Relaxed structures: HfVS2Se2

In HfVS2Se2, every Hf atom was replaced by Ti, Nb or Sn. Each began in the structure of HfVS2Se2, and the atoms and the lattice relaxed within its symmetry.

HfVS2Se2 (P-3m1), spin-polarized, relaxed in LDA (our DFT code):
{"group": "P-3m1", "cell": {"a": 3.414, "c": 11.474}, "sites": [["Hf", "1a", 0, 0, 0], ["S", "2d", "1/3", "2/3", 0.1322], ["Se", "2d", "1/3", "2/3", 0.6304], ["V", "1b", 0, 0, 0.5]]}

TiVS2Se2 (P-3m1), spin-polarized, relaxed in LDA (our DFT code) (doubtful):
{"group": "P-3m1", "cell": {"a": 3.28, "c": 11.282}, "sites": [["S", "2d", "1/3", "2/3", 0.1276], ["Se", "2d", "1/3", "2/3", 0.6369], ["Ti", "1a", 0, 0, 0], ["V", "1b", 0, 0, 0.5]]}

TiVS2Se2 (P-3m1), spin-polarized, relaxed in r2SCAN+rVV10 (our DFT code):
{"group": "P-3m1", "cell": {"a": 3.402, "c": 11.872}, "sites": [["S", "2d", "1/3", "2/3", 0.1189], ["Se", "2d", "1/3", "2/3", 0.6293], ["Ti", "1a", 0, 0, 0], ["V", "1b", 0, 0, 0.5]]}

NbVS2Se2 (P-3m1), spin-polarized, relaxed in rVV10 (VASP):
{"group": "P-3m1", "cell": {"a": 3.41, "c": 12.112}, "sites": [["Nb", "1a", 0, 0, 0], ["S", "2d", "1/3", "2/3", 0.1279], ["Se", "2d", "1/3", "2/3", 0.63], ["V", "1b", 0, 0, 0.5]]}

NbVS2Se2 (P-3m1), spin-polarized, relaxed in LDA (our DFT code) (doubtful):
{"group": "P-3m1", "cell": {"a": 3.272, "c": 11.58}, "sites": [["Nb", "1a", 0, 0, 0], ["S", "2d", "1/3", "2/3", 0.1344], ["Se", "2d", "1/3", "2/3", 0.6337], ["V", "1b", 0, 0, 0.5]]}

NbVS2Se2 (P-3m1), spin-polarized, relaxed in r2SCAN+rVV10 (our DFT code):
{"group": "P-3m1", "cell": {"a": 3.388, "c": 12.06}, "sites": [["Nb", "1a", 0, 0, 0], ["S", "2d", "1/3", "2/3", 0.1263], ["Se", "2d", "1/3", "2/3", 0.6275], ["V", "1b", 0, 0, 0.5]]}

SnVS2Se2 (P-3m1), spin-polarized, unstable to distortion according to a learned potential, relaxed in rVV10 (VASP):
{"group": "P-3m1", "cell": {"a": 3.621, "c": 11.876}, "sites": [["S", "2d", "1/3", "2/3", 0.1291], ["Se", "2d", "1/3", "2/3", 0.6254], ["Sn", "1a", 0, 0, 0], ["V", "1b", 0, 0, 0.5]]}

SnVS2Se2 (P-3m1), spin-polarized, unstable to distortion according to a learned potential, relaxed in LDA (our DFT code):
{"group": "P-3m1", "cell": {"a": 3.479, "c": 11.501}, "sites": [["S", "2d", "1/3", "2/3", 0.1328], ["Se", "2d", "1/3", "2/3", 0.6277], ["Sn", "1a", 0, 0, 0], ["V", "1b", 0, 0, 0.5]]}

TiVS2Se2 (P-3m1), held on the lattice of HfVS2Se2, spin-polarized, relaxed in rVV10 (VASP):
{"group": "P-3m1", "cell": {"a": 3.575, "c": 11.953}, "sites": [["S", "2d", "1/3", "2/3", 0.1154], ["Se", "2d", "1/3", "2/3", 0.6268], ["Ti", "1a", 0, 0, 0], ["V", "1b", 0, 0, 0.5]]}

TiVS2Se2 (P-3m1), held on the lattice of HfVS2Se2, spin-polarized, relaxed in LDA (our DFT code):
{"group": "P-3m1", "cell": {"a": 3.414, "c": 11.475}, "sites": [["S", "2d", "1/3", "2/3", 0.121], ["Se", "2d", "1/3", "2/3", 0.631], ["Ti", "1a", 0, 0, 0], ["V", "1b", 0, 0, 0.5]]}

TiVS2Se2 (P-3m1), held on the lattice of HfVS2Se2, spin-polarized, relaxed in r2SCAN+rVV10 (our DFT code):
{"group": "P-3m1", "cell": {"a": 3.535, "c": 11.972}, "sites": [["S", "2d", "1/3", "2/3", 0.1137], ["Se", "2d", "1/3", "2/3", 0.6244], ["Ti", "1a", 0, 0, 0], ["V", "1b", 0, 0, 0.5]]}
